Relaxed structures: Fe2B

Films of Fe2B with (101) faces were cut to different thicknesses. Each has the bulk's composition, and bare surfaces. The in-plane lattice was held at the bulk's, and all atoms relaxed.

Fe2B (I4/mcm), spin-polarized, relaxed in PBEsol (GPAW):
{"group": "I4/mcm", "cell": {"a": 5.008, "c": 4.179}, "sites": [["B", "4a", 0, 0, 0.25], ["Fe", "8h", 0.1655, 0.3345, 0.5]]}

The (101) surface of Fe2B (I4/mcm), 4.8 Å film, spin-polarized, relaxed in PBEsol (GPAW):
9
Lattice="4.1121 -0.001 0 -1.0609 3.9729 0 0 0 16.7354" pbc="T T F"
Fe 2.635 2.198 6.573
B 0.547 2.711 6.863
Fe 0.558 0.633 7.018
Fe 2.657 0.076 8.011
B 1.574 1.916 8.368
Fe -0.484 2.489 8.725
Fe 0.596 0.604 9.717
B 2.606 1.129 9.872
Fe 1.573 3.015 10.163

The (101) surface of Fe2B (I4/mcm), 6.4 Å film, spin-polarized, relaxed in PBEsol (GPAW):
12
Lattice="4.1121 -0.001 0 -1.0609 3.9729 0 0 0 18.3322" pbc="T T F"
Fe 2.637 2.228 6.543
B 0.576 2.721 6.852
Fe 0.584 0.633 6.994
Fe 2.668 0.096 8.056
B 1.567 1.938 8.361
Fe -0.479 2.469 8.65
Fe 0.606 0.591 9.683
B 2.672 1.121 9.971
Fe 1.572 2.964 10.276
Fe -0.456 2.427 11.338
B 3.663 0.338 11.48
Fe 1.602 0.832 11.789
